Relaxed structures: Ta6CrRu

In Ta6CrRu, one Ru atom in 4 was replaced by Mn or Fe. All runs used one cell of 32 atoms, in which the atoms and the lattice relaxed.

Mn substituting for Ru in Ta6CrRu (I4/mmm), 1 in 4, relaxed in r2SCAN:
{"group": "I4/mmm", "cell": {"a": 6.337, "c": 26.319}, "sites": [["Cr", "4c", 0, 0.5, 0], ["Cr", "4e", 0, 0, 0.25], ["Mn", "2a", 0, 0, 0], ["Ru", "2b", 0, 0, 0.5], ["Ru", "4d", 0, 0.5, 0.25], ["Ta", "4e", 0, 0, 0.1261], ["Ta", "4e", 0, 0, 0.3744], ["Ta", "8g", 0, 0.5, 0.1234], ["Ta", "16m", 0.2473, 0.2473, 0.0578], ["Ta", "16m", 0.2497, 0.2497, 0.3088]]}

Mn substituting for Ru in Ta6CrRu (I4/mmm), 1 in 4, relaxed in PBEsol:
{"group": "I4/mmm", "cell": {"a": 6.31, "c": 26.005}, "sites": [["Cr", "4c", 0, 0.5, 0], ["Cr", "4e", 0, 0, 0.25], ["Mn", "2a", 0, 0, 0], ["Ru", "2b", 0, 0, 0.5], ["Ru", "4d", 0, 0.5, 0.25], ["Ta", "4e", 0, 0, 0.1261], ["Ta", "4e", 0, 0, 0.3745], ["Ta", "8g", 0, 0.5, 0.1234], ["Ta", "16m", 0.2474, 0.2474, 0.0583], ["Ta", "16m", 0.2498, 0.2498, 0.3093]]}

Fe substituting for Ru in Ta6CrRu (I4/mmm), 1 in 4, relaxed in r2SCAN:
{"group": "I4/mmm", "cell": {"a": 6.334, "c": 26.314}, "sites": [["Cr", "4c", 0, 0.5, 0], ["Cr", "4e", 0, 0, 0.25], ["Fe", "2a", 0, 0, 0], ["Ru", "2b", 0, 0, 0.5], ["Ru", "4d", 0, 0.5, 0.25], ["Ta", "4e", 0, 0, 0.126], ["Ta", "4e", 0, 0, 0.3742], ["Ta", "8g", 0, 0.5, 0.1234], ["Ta", "16m", 0.248, 0.248, 0.058], ["Ta", "16m", 0.25, 0.25, 0.3089]]}

Fe substituting for Ru in Ta6CrRu (I4/mmm), 1 in 4, relaxed in PBEsol:
{"group": "I4/mmm", "cell": {"a": 6.312, "c": 25.973}, "sites": [["Cr", "4c", 0, 0.5, 0], ["Cr", "4e", 0, 0, 0.2501], ["Fe", "2a", 0, 0, 0], ["Ru", "2b", 0, 0, 0.5], ["Ru", "4d", 0, 0.5, 0.25], ["Ta", "4e", 0, 0, 0.126], ["Ta", "4e", 0, 0, 0.3743], ["Ta", "8g", 0, 0.5, 0.1233], ["Ta", "16m", 0.248, 0.248, 0.0585], ["Ta", "16m", 0.2499, 0.2499, 0.3094]]}
